Relaxed structures: TiWAs2

In TiWAs2, a fraction x of the Ti atoms was replaced by Hf. Every composition used one cell of 16 atoms with 4 of these sites, and the atoms and the lattice relaxed.

TiWAs2 (Pmc21), relaxed in r2SCAN (VASP):
{"group": "Pmc2_1", "cell": {"a": 3.421, "b": 6.404, "c": 6.094}, "sites": [["As", "2a", 0, 0.3257, 0.3067], ["As", "2b", 0.5, 0.1801, 0.6994], ["Ti", "2a", 0, 0.0681, 0.9997], ["W", "2b", 0.5, 0.4368, 0.0123]]}

HfTi3W4As8 (Cm), relaxed in PBEsol (GPAW):
{"group": "Cm", "cell": {"a": 12.188, "b": 6.742, "c": 8.874, "beta": 133.18}, "sites": [["As", "2a", 0.0054, 0.5, 0.3206], ["As", "2a", 0.0072, 0, 0.3278], ["As", "2a", 0.4336, 0, 0.679], ["As", "2a", 0.4347, 0.5, 0.6733], ["As", "4b", 0.2486, 0.255, 0.1877], ["As", "4b", 0.3057, 0.2455, 0.8131], ["Hf", "2a", 0.0336, 0, 0.0643], ["Ti", "2a", 0.0347, 0.5, 0.0685], ["Ti", "2a", 0.2149, 0.5, 0.9297], ["Ti", "2a", 0.2164, 0, 0.9333], ["W", "4b", 0.0246, 0.2536, 0.5626], ["W", "4b", 0.2129, 0.2515, 0.4383]]}

HfTiW2As4 (Cm), relaxed in PBEsol (GPAW):
{"group": "Cm", "cell": {"a": 12.31, "b": 6.777, "c": 8.955, "beta": 133.38}, "sites": [["As", "2a", 0.2374, 0.5, 0.6679], ["As", "2a", 0.2443, 0, 0.6784], ["As", "2a", 0.3151, 0.5, 0.3274], ["As", "2a", 0.3214, 0, 0.3294], ["As", "4b", 0.002, 0.2493, 0.8076], ["As", "4b", 0.4438, 0.2408, 0.1905], ["Hf", "2a", 0.0328, 0, 0.0665], ["Hf", "2a", 0.2179, 0.5, 0.9377], ["Ti", "2a", 0.0339, 0.5, 0.0668], ["Ti", "2a", 0.2147, 0, 0.9293], ["W", "4b", 0.0377, 0.2459, 0.5615], ["W", "4b", 0.2259, 0.2485, 0.4388]]}

Hf3TiW4As8 (Cm), relaxed in PBEsol (GPAW):
{"group": "Cm", "cell": {"a": 12.424, "b": 6.812, "c": 9.006, "beta": 133.43}, "sites": [["As", "2a", 0.009, 0.5, 0.3298], ["As", "2a", 0.0136, 0, 0.3329], ["As", "2a", 0.4297, 0, 0.6667], ["As", "2a", 0.4342, 0.5, 0.6719], ["As", "4b", 0.2514, 0.246, 0.195], ["As", "4b", 0.3018, 0.2451, 0.8058], ["Hf", "2a", 0.0318, 0, 0.0623], ["Hf", "2a", 0.0337, 0.5, 0.0665], ["Hf", "2a", 0.2177, 0.5, 0.9353], ["Ti", "2a", 0.2146, 0, 0.931], ["W", "4b", 0.0234, 0.249, 0.5611], ["W", "4b", 0.2131, 0.252, 0.4398]]}

HfWAs2 (Pmc21), relaxed in r2SCAN (VASP):
{"group": "Pmc2_1", "cell": {"a": 3.493, "b": 6.504, "c": 6.343}, "sites": [["As", "2a", 0, 0.3383, 0.3006], ["As", "2b", 0.5, 0.1919, 0.7026], ["Hf", "2a", 0, 0.0643, 0.0008], ["W", "2b", 0.5, 0.4402, 0.0142]]}

HfWAs2 (Pmc21), relaxed in PBEsol (GPAW):
{"group": "Pmc2_1", "cell": {"a": 3.422, "b": 6.567, "c": 6.27}, "sites": [["As", "2a", 0, 0.3339, 0.3061], ["As", "2b", 0.5, 0.1979, 0.6975], ["Hf", "2a", 0, 0.0646, 0], ["W", "2b", 0.5, 0.4398, 0.0144]]}
